Relaxed structures: Al4PAsSb2

Films of Al4PAsSb2 with (11-20) faces were cut to different thicknesses. Each has the bulk's composition, and bare surfaces. Indices refer to the conventional cell of the ordered crystal (R3m). The in-plane lattice was held at the bulk's, and all atoms relaxed.

The (11-20) surface of Al4PAsSb2 (R3m), 4.2 Å film, relaxed in PBE (VASP):
16
Lattice="13.9226 -0.0001 0 -1.2608 7.1465 0 0 0 15.0949" pbc="T T F"
Sb 0.671 1.659 6.043
Sb 3.352 6.805 6.056
As 10.787 3.442 6.388
P 7.141 5.062 6.609
Al 3.083 1.528 7.237
Al 13.058 3.448 7.332
Al 5.743 6.827 7.277
Al 9.349 5.174 7.368
Al 9.979 1.601 7.726
Al 6.373 3.254 7.818
Al 12.427 7.022 7.763
Al 2.453 5.101 7.858
P 7.771 1.489 8.486
As 10.157 7.015 8.707
Sb 3.982 3.232 9.039
Sb 0.04 5.232 9.051

The (11-20) surface of Al4PAsSb2 (R3m), 6.3 Å film, relaxed in PBE (VASP):
24
Lattice="13.9226 -0.0001 0 -1.2608 7.1465 0 0 0 17.1897" pbc="T T F"
Sb 0.499 1.256 6.085
Sb 3.351 6.642 6.084
As 10.595 3.126 6.383
P 7.071 4.973 6.526
Al 3.075 1.552 6.803
Al 12.991 3.354 6.881
Al 9.344 5.143 7.032
Al 5.844 6.936 7.031
Al 13.838 0.316 8.595
P 7.74 1.515 8.595
Al 10.119 1.997 8.595
Sb 3.982 3.314 8.595
Al 6.664 3.785 8.595
Sb 0.06 5.161 8.595
Al 2.746 5.712 8.595
As 10.119 6.923 8.595
Al 9.344 5.143 10.157
Al 5.844 6.936 10.159
Al 12.991 3.354 10.308
Al 3.075 1.552 10.387
P 7.071 4.973 10.664
As 10.595 3.126 10.806
Sb 0.499 1.256 11.105
Sb 3.351 6.642 11.106

The (11-20) surface of Al4PAsSb2 (R3m), 8.4 Å film, relaxed in PBE (VASP):
32
Lattice="13.9226 -0.0001 0 -1.2608 7.1465 0 0 0 19.2846" pbc="T T F"
Sb 0.504 1.261 5.975
Sb 3.394 6.668 5.983
As 10.559 3.116 6.395
P 7.066 4.974 6.635
Al 3.052 1.464 6.865
Al 12.95 3.26 6.94
Al 9.325 5.097 7.198
Al 5.791 6.894 7.197
Al 2.649 5.555 8.33
Al 13.819 0.201 8.393
Al 10.106 1.922 8.529
Sb 3.945 3.23 8.648
Al 6.613 3.695 8.584
Sb 0.005 5.064 8.613
P 7.736 1.471 8.69
As 10.109 6.875 8.688
As 10.74 3.302 10.597
P 7.105 5.044 10.595
Sb 3.315 6.803 10.636
Al 7.243 0.122 10.701
Sb 0.635 1.491 10.672
Al 9.476 5.495 10.755
Al 13.188 3.775 10.892
Al 3.28 1.981 10.954
Al 9.956 1.524 12.086
Al 6.422 3.32 12.088
Al 12.32 6.833 12.345
Al 2.422 5.037 12.419
P 7.696 1.4 12.65
As 9.929 6.689 12.89
Sb 4.025 3.094 13.302
Sb -0.126 4.834 13.31

The (11-20) surface of Al4PAsSb2 (R3m), 10.5 Å film, relaxed in PBE (VASP):
40
Lattice="13.9226 -0.0001 0 -1.2608 7.1465 0 0 0 21.3794" pbc="T T F"
Sb 0.474 1.196 5.97
Sb 3.406 6.629 6.005
As 10.524 3.071 6.443
P 7.038 4.954 6.692
Al 3.042 1.438 6.785
Al 12.934 3.221 6.877
Al 9.301 5.067 7.206
Al 5.782 6.887 7.238
Al 13.791 0.163 8.408
Al 2.661 5.537 8.372
Sb 3.959 3.22 8.511
Sb 0.006 5.048 8.492
Al 10.095 1.909 8.607
P 7.732 1.472 8.736
Al 6.615 3.697 8.671
As 10.091 6.857 8.669
Al 7.26 0.102 10.69
Sb 0.57 1.41 10.69
Al 3.201 1.891 10.69
As 10.685 3.226 10.69
Al 13.15 3.707 10.69
P 7.104 5.001 10.69
Al 9.488 5.46 10.69
Sb 3.333 6.758 10.69
P 7.732 1.472 12.643
Al 6.615 3.697 12.709
As 10.091 6.857 12.71
Al 10.095 1.909 12.773
Sb 3.959 3.22 12.868
Sb 0.006 5.048 12.888
Al 13.791 0.163 12.971
Al 2.661 5.537 13.007
Al 5.782 6.887 14.141
Al 9.301 5.067 14.174
Al 12.934 3.221 14.502
Al 3.042 1.438 14.595
P 7.038 4.954 14.687
As 10.524 3.071 14.936
Sb 0.474 1.196 15.409
Sb 3.406 6.629 15.374
